Crystal record: MnPtTe2 (Imm2)

The starting structure is that of MnTe (P6_3/mmc), with 1/2 of the Mn replaced by Pt in one ordered arrangement.

Method
Quantum ESPRESSO relaxed the cell in PBEsol, with GBRV 1.5 ultrasoft PBEsol pseudopotentials, cutoffs of 45 Ry for the orbitals and 360 Ry for the density, and Gaussian smearing of 0.1 eV. A copy was also relaxed with the machine-learned potential PET-OMat-S.

Computing times, on virtual CPUs of a shared server
Method | k-points | One run
PBEsol (Quantum ESPRESSO) | 10×10×10 | 4.5 min on 16 CPUs
PET-OMat-S | n/a | under 1 s on 1 CPU
One run is the wall time to compute the 8-atom cell from scratch, at fixed geometry with those k-points, plus any analysis of its bands, orbitals and charges, which differs between methods.

The density of states is a broadened average over interpolated bands, and can be 20% or more from the value at the Fermi level itself. The formation energy's elemental references include antiferromagnetic fcc Mn. Bulk MnPtTe2 was computed with parallel spins. At its relaxed geometry under PBEsol, one antiparallel start ends within 15 meV per magnetic atom, so the true order is left open.

Structure
Orthorhombic, Imm2 (No. 44), with a = 4.110 Å, b = 10.963 Å, c = 7.502 Å
Mn 4d (0, 0.3741, 0.001)
Te 4d (0, 0.2497, 0.328), 2a (0, 0, 0.662), 2b (1/2, 0, 0.173)
Pt 4d (0, 0.1284, 0.003)

Properties
Property | PBEsol | PET-OMat-S
Formation energy (eV/atom) | −0.091 | −0.171
Spin moment per atom (μB) | 0.87 | n/a
Volume per atom (Å³) | 21.13 | 22.31
Bulk modulus (GPa) | n/a | 70
Density of states at E_F (states/eV per atom) | 0.60 | n/a

It has no band gap in PBEsol, and the states at the Fermi level are mainly Mn d and Te p.

Stability
At 0 K, PET-OMat-S finds no imaginary vibration in a supercell of 16 atoms.